Magnetic moments of Rb4Co7Ge2 (R-3m)

The starting structure is that of K4Au7Ge2 (R-3m), with Au replaced by Co, and K replaced by Rb.

Method
VASP relaxed the atoms and the lattice in PBE, with PBE PAW potentials (Co, Ge_d, Rb_sv), a 520 eV cutoff, Gaussian smearing of 0.1 eV and 5×5×5 k-points along the computed cell's own vectors. The spins are collinear and spin–orbit coupling is left out, so no moment has an orbital part. An atom's moment is the part within a sphere round it, so the atoms' moments needn't add up to the cell's. In a test, such moments on V to Ni lay typically 0.2 to 0.4 μB from measured ordered moments. In a test, a search of spin orders like the one below ended with antiparallel spins for three in four known antiferromagnets, and with parallel ones for seven in eight ferromagnets.

Computing times, on virtual CPUs of a shared Intel Xeon server
Method | k-points | Work | Runs | Total CPU time
PBE (VASP) | 5×5×5 | 1 cell of 13 atoms, relaxed | 6 | 17 h
A total includes any relaxation, mostly from another method's geometry, and further runs for band edges, spin states, other properties or references, whose cells and meshes can differ.

The PBE formation energy is against the pure elements, each relaxed by the same method, and has no fitted corrections. In a test on known compounds, such values lay typically 0.05 eV per atom from measured enthalpies, and over 0.18 in one case of ten.

Structure
The crystal is trigonal (R-3m). Its 13-atom cell in extended XYZ format, in Å:
13
Lattice="3.09 5.3521 0 -3.09 5.3521 0 0 -3.5681 9.7645" pbc="T T T"
Co 0 0 0
Co 0 1.306 2.073
Co -1.959 4.699 2.073
Co 1.959 4.699 2.073
Co -1.959 2.437 7.691
Co 0 5.83 7.691
Co 1.959 2.437 7.691
Ge 0 3.568 6.868
Ge 0 3.568 2.897
Rb 0 7.136 0.669
Rb 0 0 9.096
Rb 0 7.136 4.312
Rb 0 0 5.452

Spin moments in μB, in the same order of atoms:
PBE: 1.83 1.76 1.76 1.76 1.76 1.76 1.76 −0.08 −0.08 −0.02 −0.02 −0.01 −0.01

Results
Property | Method and value
Net spin moment of the 13-atom cell | PBE gives 11.83 μB
Formation energy | PBE gives 0.559 eV/atom
Volume | PBE gives 24.84 Å³ per atom

In PBE the state given has parallel spins, and no gap or one of under 0.1 eV. Its spins started with sizes of 2.5 μB on Co. The crystal was first relaxed from a start with parallel spins, and one other pattern of signs was then tried at that geometry. The first state is the one given. The other had antiparallel spins that cancel, and lay 4 meV per atom of Co above it. So small a difference leaves the true order open. The relaxation kept the symmetry of the atoms and their starting spins. Any distortions of under 0.02 Å were then averaged out.

As the formation energy is positive, the crystal is unstable against its elements in this method.